TaAsCl (P-6m2)

This crystal was modelled from TaAsI (P-6m2; itself made from NbSe2 by substitution) by replacing I by Cl.

PBE+D3(BJ): plane-wave DFT (VASP), gave the structure
LDA: plane-wave DFT (GPAW), relaxed for itself

Computing times, on virtual CPUs of a shared server
Method | k-points | One run
PBE+D3(BJ) (VASP) | 12×12×3 | not given
LDA (GPAW) | 12×12×3 | 50 s on 2 CPUs
r2SCAN (GPAW) | 12×12×3 | 2.5 min on 2 CPUs
One run is the wall time to compute the 6-atom cell from scratch, at fixed geometry with those k-points, plus any analysis of its bands, orbitals and charges, which differs between methods.

The cell's proportions changed by 30% as it relaxed. The density of states is a broadened average over interpolated bands, and can be 20% or more from the value at the Fermi level itself.

The crystal is hexagonal (P-6m2). Its primitive cell in POSCAR format:
TaAsCl
1.0
3.0864 0 0
-1.5432 2.6729 0
0 0 14.0776
As Cl Ta
2 2 2
Direct
0 0 0.8559
0 0 0.1441
0.3333 0.6667 0.3715
0.3333 0.6667 0.6285
0.6667 0.3333 0.5
0.6667 0.3333 0

Property | Method and value
Formation energy (eV/atom) | PBE+D3(BJ) gives −0.455, LDA gives −0.587
Volume per atom (Å³) | PBE+D3(BJ) gives 19.36, LDA gives 18.85
Density of states at E_F (states/eV per atom) | PBE+D3(BJ) gives 0.46, LDA gives 0.44

It has no band gap in PBE+D3(BJ), and the states at the Fermi level are mainly Ta d.

At 0 K, local-orbital LDA in the program SIESTA finds no imaginary vibration at the zone centre.